Relaxed structures: Lu2IrAgBi2

One point defect at a time was put into Lu2IrAgBi2: Lu-on-Ir antisite; Bi vacancy (4-fold site). The perfect cell has 24 atoms. Its lattice was held, and the atoms relaxed.

A neutral Lu-on-Ir antisite in Lu2IrAgBi2 (R3m), 24-atom cell, relaxed in PBE (VASP):
{"group": "R3m", "cell": {"a": 9.513, "c": 23.27}, "sites": [["Ag", "3a", 0, 0, 0.626], ["Ag", "9b", 0.0002, 0.5001, 0.6236], ["Bi", "3a", 0, 0, 0.5033], ["Bi", "3a", 0, 0, 0.9977], ["Bi", "9b", 0.1683, 0.3366, 0.8299], ["Bi", "9b", 0.1706, 0.3413, 0.3356], ["Ir", "9b", 0.0046, 0.5023, 0.1277], ["Lu", "3a", 0, 0, 0.1212], ["Lu", "3a", 0, 0, 0.2588], ["Lu", "3a", 0, 0, 0.758], ["Lu", "9b", 0.1688, 0.3375, 0.5774], ["Lu", "9b", 0.1869, 0.3737, 0.0841]]}

A neutral Bi vacancy (4-fold site) in Lu2IrAgBi2 (R3m), 24-atom cell, relaxed in PBE (VASP):
{"group": "R3m", "cell": {"a": 9.513, "c": 23.27}, "sites": [["Ag", "3a", 0, 0, 0.6229], ["Ag", "9b", 0.0114, 0.5057, 0.6249], ["Bi", "3a", 0, 0, 0.4938], ["Bi", "9b", 0.0004, 0.5002, 0.0024], ["Bi", "9b", 0.0039, 0.5019, 0.4958], ["Ir", "3a", 0, 0, 0.1353], ["Ir", "9b", 0.0007, 0.5003, 0.1267], ["Lu", "3a", 0, 0, 0.2472], ["Lu", "3a", 0, 0, 0.7533], ["Lu", "9b", 0.0014, 0.5007, 0.243], ["Lu", "9b", 0.0069, 0.5035, 0.7553]]}
